Relaxed structures: Zr2Ti4CrN7

The amount of Mn in Zr2Ti4CrN7 was varied, by putting it in place of one Ti atom (site 1 of 2) in cells of 28 and 14 atoms. In each cell the atoms and the lattice relaxed.

Zr2Ti4CrN7 (I4/mmm), spin-polarized, not the ground state, relaxed in r2SCAN:
{"group": "I4/mmm", "cell": {"a": 3.09, "c": 30.261}, "sites": [["Cr", "2a", 0, 0, 0], ["N", "2b", 0, 0, 0.5], ["N", "4e", 0, 0, 0.0678], ["N", "4e", 0, 0, 0.2153], ["N", "4e", 0, 0, 0.3589], ["Ti", "4e", 0, 0, 0.2831], ["Ti", "4e", 0, 0, 0.4344], ["Zr", "4e", 0, 0, 0.1421]]}

Zr2Ti4CrN7 (I4/mmm), spin-polarized, not the ground state, relaxed in r2SCAN+rVV10:
{"group": "I4/mmm", "cell": {"a": 3.083, "c": 30.191}, "sites": [["Cr", "2a", 0, 0, 0], ["N", "2b", 0, 0, 0.5], ["N", "4e", 0, 0, 0.0678], ["N", "4e", 0, 0, 0.2153], ["N", "4e", 0, 0, 0.359], ["Ti", "4e", 0, 0, 0.2832], ["Ti", "4e", 0, 0, 0.4343], ["Zr", "4e", 0, 0, 0.1421]]}

Mn substituting for Ti (site 1 of 2) in Zr2Ti4CrN7 (I4/mmm), 12.5% Mn, spin-polarized, not the ground state, relaxed in r2SCAN:
28
Lattice="-3.0859 3.0859 0 -3.0861 -3.0861 0 -1.5431 -1.5431 15.1909" pbc="T T T"
N -4.629 -1.543 0.008
N -1.543 -1.543 0.044
Cr -3.086 0 0.006
Cr 0 0 -0.001
Ti -4.629 -1.543 1.987
Ti -1.543 -1.543 2.003
N -3.086 -3.086 2.068
N -3.086 0 2.074
Zr -3.086 -3.086 4.337
N -4.629 -1.543 4.282
N -1.543 -1.543 4.298
Zr -3.086 0 4.329
N -3.086 -3.086 6.544
N -3.086 0 6.541
Ti -4.629 -1.543 6.594
Ti -1.543 -1.543 6.584
Ti -3.086 -3.086 8.58
Ti -3.086 0 8.6
N -4.629 -1.543 8.656
N -1.543 -1.543 8.654
N -3.086 -3.086 10.792
Zr -4.629 -1.543 10.894
Zr -1.543 -1.543 10.896
N -3.086 0 10.914
Mn -3.086 -3.086 13.139
N -4.629 -1.543 13.128
N -1.543 -1.543 13.127
Ti -3.086 0 13.212

Mn substituting for Ti (site 1 of 2) in Zr2Ti4CrN7 (I4/mmm), 12.5% Mn, spin-polarized, not the ground state, relaxed in PBEsol:
28
Lattice="-3.0597 3.0597 0 -3.06 -3.06 0 -1.53 -1.53 14.9614" pbc="T T T"
N -4.59 -1.53 0.003
Cr -3.06 0 0.001
Ti -1.53 -1.53 1.912
N -3.06 -3.06 2.019
Ti -4.59 -1.53 1.953
N -3.06 0 2.021
Zr -3.06 -3.06 4.248
N -4.59 -1.53 4.223
N -1.53 -1.53 4.215
Zr -3.06 0 4.243
N -3.06 0 6.449
N -3.06 -3.06 6.453
Ti -4.59 -1.53 6.482
Ti -1.53 -1.53 6.486
Ti -3.06 -3.06 8.482
N -4.59 -1.53 8.537
N -1.53 -1.53 8.536
Ti -3.06 0 8.496
N -3.06 -3.06 10.721
Zr -4.59 -1.53 10.765
Zr -1.53 -1.53 10.762
N -3.06 0 10.756
Mn -3.06 -3.06 12.922
N -4.59 -1.53 12.955
N -1.53 -1.53 12.954
Ti -3.06 0 13.017
N -3.06 -3.06 14.888
Cr -1.53 -1.53 14.959

Mn substituting for Ti (site 1 of 2) in Zr2Ti4CrN7 (I4/mmm), 12.5% Mn, spin-polarized, not the ground state, relaxed in r2SCAN+rVV10:
28
Lattice="-3.0795 3.0795 0 -3.0798 -3.0798 0 -1.5399 -1.5399 15.1533" pbc="T T T"
N -4.62 -1.54 0.008
N -1.54 -1.54 0.039
Cr -3.08 0 0.006
Ti -4.62 -1.54 1.987
Ti -1.54 -1.54 1.999
N -3.08 -3.08 2.062
N -3.08 0 2.068
Zr -3.08 -3.08 4.324
N -4.62 -1.54 4.271
N -1.54 -1.54 4.287
Zr -3.08 0 4.317
N -3.08 -3.08 6.529
N -3.08 0 6.526
Ti -4.62 -1.54 6.574
Ti -1.54 -1.54 6.565
Ti -3.08 -3.08 8.562
N -4.62 -1.54 8.634
N -1.54 -1.54 8.633
Ti -3.08 0 8.584
N -3.08 -3.08 10.772
Zr -4.62 -1.54 10.868
Zr -1.54 -1.54 10.87
N -3.08 0 10.888
Mn -3.08 -3.08 13.101
N -4.62 -1.54 13.097
N -1.54 -1.54 13.096
Ti -3.08 0 13.175
Cr -1.54 -1.54 15.151

Mn substituting for Ti (site 1 of 2) in Zr2Ti4CrN7 (I4/mmm), 25% Mn, spin-polarized, not the ground state, relaxed in r2SCAN:
14
Lattice="0 -3.085 0 -3.085 0 0 1.5425 -1.5425 -15.2773" pbc="T T T"
Cr -1.542 -1.542 -15.265
N 0 -3.085 -15.211
Ti 0 -3.085 -13.269
N -1.542 -1.542 -13.179
N 0 -3.085 -10.962
Zr -1.542 -1.542 -10.901
Ti 0 -3.085 -8.66
N -1.542 -1.542 -8.693
Ti -1.542 -1.542 -6.658
N 0 -3.085 -6.576
N -1.542 -1.542 -4.462
Zr 0 -3.085 -4.266
N 0 -3.085 -2.077
Mn -1.542 -1.542 -2.039

Mn substituting for Ti (site 1 of 2) in Zr2Ti4CrN7 (I4/mmm), 25% Mn, spin-polarized, not the ground state, relaxed in PBEsol:
14
Lattice="0 -3.0587 0 -3.0587 0 0 1.5293 -1.5293 -14.8871" pbc="T T T"
Ti 0 -3.059 -12.99
N -1.529 -1.529 -12.883
N 0 -3.059 -10.697
Zr -1.529 -1.529 -10.669
N -1.529 -1.529 -8.458
Ti 0 -3.059 -8.429
N 0 -3.059 -6.372
Ti -1.529 -1.529 -6.43
N -1.529 -1.529 -4.18
Zr 0 -3.059 -4.117
N 0 -3.059 -1.973
Mn -1.529 -1.529 -2.032
N -1.529 -1.529 -0.087
Cr 0 -3.059 -0.006

Mn substituting for Ti (site 1 of 2) in Zr2Ti4CrN7 (I4/mmm), 25% Mn, spin-polarized, not the ground state, relaxed in r2SCAN+rVV10:
14
Lattice="0 -3.0788 0 -3.0788 0 0 1.5394 -1.5394 -15.2337" pbc="T T T"
N 0 -3.079 -15.173
Cr -1.539 -1.539 -15.222
Ti 0 -3.079 -13.229
N -1.539 -1.539 -13.142
N 0 -3.079 -10.933
Zr -1.539 -1.539 -10.872
N -1.539 -1.539 -8.667
Ti 0 -3.079 -8.638
N 0 -3.079 -6.555
Ti -1.539 -1.539 -6.635
N -1.539 -1.539 -4.442
Zr 0 -3.079 -4.255
N 0 -3.079 -2.068
Mn -1.539 -1.539 -2.039
